Crystal record: Fe3Pd5 (Pmm2)

This crystal was built from Fe3Ni5 (Pmm2; itself made from Ni by substitution) by replacing Ni by Pd.

How was it computed?
Structure relaxed by PBE in the program GPAW. Relaxed separately: the machine-learned potential MACE-MPA-0.

Computing times, on virtual CPUs of a shared server
Method | k-points | One run
PBE (GPAW) | 14×5×7 | 6 min on 8 CPUs
MACE-MPA-0 | n/a | 1 s on 1 CPU
One run is the wall time to compute the 8-atom cell from scratch, at fixed geometry with those k-points, plus any analysis of its bands, orbitals and charges, which differs between methods.

The density of states is a broadened average over interpolated bands, and can be 20% or more from the value at the Fermi level itself. The spins were started parallel, and another order may lie lower.

Where are the atoms?
The crystal is orthorhombic (Pmm2). Its primitive cell in extended XYZ format, in Å:
8
Lattice="2.7537 0 0 0 7.4681 0 0 0 5.5734" pbc="T T T"
Fe 0 0 0.007
Fe 1.377 1.848 1.368
Fe 1.377 5.62 1.368
Pd 0 3.734 0.056
Pd 0 3.734 2.772
Pd 1.377 5.685 4.244
Pd 0 0 2.66
Pd 1.377 1.783 4.244

What does the calculation predict?
Formation energy (eV/atom): PBE gives −0.060, MACE-MPA-0 gives −0.057
Spin moment per atom (μB): PBE gives 1.31
Volume per atom (Å³): PBE gives 14.33, MACE-MPA-0 gives 14.42
Bulk modulus (GPa): MACE-MPA-0 gives 163
Density of states at E_F (states/eV per atom): PBE gives 0.80

It has no band gap in PBE, and the states at the Fermi level are mainly Fe d and Pd d.

What is known of its stability?
At 0 K, MACE-MPA-0 finds no imaginary vibration in a supercell of 64 atoms.